Relaxed structures: Cu2InGaO4

In Cu2InGaO4, one Ga atom in 4 was replaced by Sn, Hg or Pb. All runs used one cell of 32 atoms, in which the atoms and the lattice relaxed.

Sn substituting for Ga in Cu2InGaO4 (Pmma), 1 in 4, relaxed in r2SCAN:
{"group": "C2/m", "cell": {"a": 11.104, "b": 6.348, "c": 11.559, "beta": 90.18}, "sites": [["Cu", "4i", 0.1467, 0.5, 0.7494], ["Cu", "4i", 0.1511, 0, 0.7457], ["Cu", "8j", 0.0688, 0.2577, 0.2531], ["Ga", "2b", 0, 0.5, 0], ["Ga", "2c", 0, 0, 0.5], ["Ga", "2d", 0, 0.5, 0.5], ["In", "4e", 0.25, 0.25, 0], ["In", "4f", 0.25, 0.25, 0.5], ["O", "4i", 0.1529, 0.5, 0.9105], ["O", "4i", 0.1539, 0, 0.5872], ["O", "4i", 0.1543, 0.5, 0.5895], ["O", "4i", 0.16, 0, 0.9059], ["O", "8j", 0.0736, 0.251, 0.412], ["O", "8j", 0.0755, 0.257, 0.092], ["Sn", "2a", 0, 0, 0]]}

Sn substituting for Ga in Cu2InGaO4 (Pmma), 1 in 4, relaxed in PBEsol:
{"group": "C2/m", "cell": {"a": 11.117, "b": 6.353, "c": 11.526, "beta": 90.18}, "sites": [["Cu", "4i", 0.1455, 0.5, 0.7494], ["Cu", "4i", 0.1497, 0, 0.7457], ["Cu", "8j", 0.0675, 0.2582, 0.2532], ["Ga", "2b", 0, 0.5, 0], ["Ga", "2c", 0, 0, 0.5], ["Ga", "2d", 0, 0.5, 0.5], ["In", "4e", 0.25, 0.25, 0], ["In", "4f", 0.25, 0.25, 0.5], ["O", "4i", 0.1531, 0.5, 0.9098], ["O", "4i", 0.1539, 0, 0.5876], ["O", "4i", 0.1543, 0.5, 0.59], ["O", "4i", 0.1604, 0, 0.905], ["O", "8j", 0.0736, 0.251, 0.4117], ["O", "8j", 0.0757, 0.258, 0.0927], ["Sn", "2a", 0, 0, 0]]}

Hg substituting for Ga in Cu2InGaO4 (Pmma), 1 in 4, spin-polarized, relaxed in r2SCAN:
{"group": "C2/m", "cell": {"a": 11.046, "b": 6.436, "c": 11.51, "beta": 90.34}, "sites": [["Cu", "4i", 0.1494, 0, 0.7481], ["Cu", "4i", 0.1668, 0.5, 0.7442], ["Cu", "8j", 0.0748, 0.2188, 0.2524], ["Ga", "2a", 0, 0, 0], ["Ga", "2c", 0, 0, 0.5], ["Ga", "2d", 0, 0.5, 0.5], ["Hg", "2b", 0, 0.5, 0], ["In", "4e", 0.25, 0.25, 0], ["In", "4f", 0.25, 0.25, 0.5], ["O", "4i", 0.1542, 0.5, 0.5853], ["O", "4i", 0.155, 0, 0.588], ["O", "4i", 0.157, 0, 0.9058], ["O", "4i", 0.1794, 0.5, 0.8997], ["O", "8j", 0.0734, 0.2476, 0.4118], ["O", "8j", 0.0809, 0.2161, 0.0952]]}

Hg substituting for Ga in Cu2InGaO4 (Pmma), 1 in 4, spin-polarized, relaxed in PBEsol:
{"group": "C2/m", "cell": {"a": 11.047, "b": 6.432, "c": 11.481, "beta": 90.37}, "sites": [["Cu", "4i", 0.1487, 0, 0.7482], ["Cu", "4i", 0.1668, 0.5, 0.7444], ["Cu", "8j", 0.0746, 0.2185, 0.2527], ["Ga", "2a", 0, 0, 0], ["Ga", "2c", 0, 0, 0.5], ["Ga", "2d", 0, 0.5, 0.5], ["Hg", "2b", 0, 0.5, 0], ["In", "4e", 0.25, 0.25, 0], ["In", "4f", 0.25, 0.25, 0.5], ["O", "4i", 0.1546, 0.5, 0.586], ["O", "4i", 0.1552, 0, 0.5886], ["O", "4i", 0.1567, 0, 0.906], ["O", "4i", 0.1777, 0.5, 0.8999], ["O", "8j", 0.0734, 0.2477, 0.4116], ["O", "8j", 0.0808, 0.2176, 0.0955]]}

Pb substituting for Ga in Cu2InGaO4 (Pmma), 1 in 4, relaxed in r2SCAN:
{"group": "C2/m", "cell": {"a": 11.117, "b": 6.453, "c": 11.532, "beta": 90.46}, "sites": [["Cu", "4i", 0.1502, 0, 0.7481], ["Cu", "4i", 0.1667, 0.5, 0.743], ["Cu", "8j", 0.0756, 0.2218, 0.2542], ["Ga", "2a", 0, 0, 0], ["Ga", "2c", 0, 0, 0.5], ["Ga", "2d", 0, 0.5, 0.5], ["In", "4e", 0.25, 0.25, 0], ["In", "4f", 0.25, 0.25, 0.5], ["O", "4i", 0.1546, 0.5, 0.5847], ["O", "4i", 0.1553, 0, 0.588], ["O", "4i", 0.156, 0, 0.9076], ["O", "4i", 0.177, 0.5, 0.9001], ["O", "8j", 0.0734, 0.2478, 0.4128], ["O", "8j", 0.0813, 0.2184, 0.0953], ["Pb", "2b", 0, 0.5, 0]]}

Pb substituting for Ga in Cu2InGaO4 (Pmma), 1 in 4, relaxed in PBEsol:
{"group": "C2/m", "cell": {"a": 11.124, "b": 6.454, "c": 11.505, "beta": 90.44}, "sites": [["Cu", "4i", 0.1489, 0, 0.7483], ["Cu", "4i", 0.1675, 0.5, 0.743], ["Cu", "8j", 0.0753, 0.2196, 0.2544], ["Ga", "2a", 0, 0, 0], ["Ga", "2c", 0, 0, 0.5], ["Ga", "2d", 0, 0.5, 0.5], ["In", "4e", 0.25, 0.25, 0], ["In", "4f", 0.25, 0.25, 0.5], ["O", "4i", 0.1549, 0.5, 0.5852], ["O", "4i", 0.1553, 0, 0.5887], ["O", "4i", 0.1557, 0, 0.9073], ["O", "4i", 0.1766, 0.5, 0.8996], ["O", "8j", 0.0735, 0.2476, 0.4126], ["O", "8j", 0.0812, 0.2191, 0.096], ["Pb", "2b", 0, 0.5, 0]]}
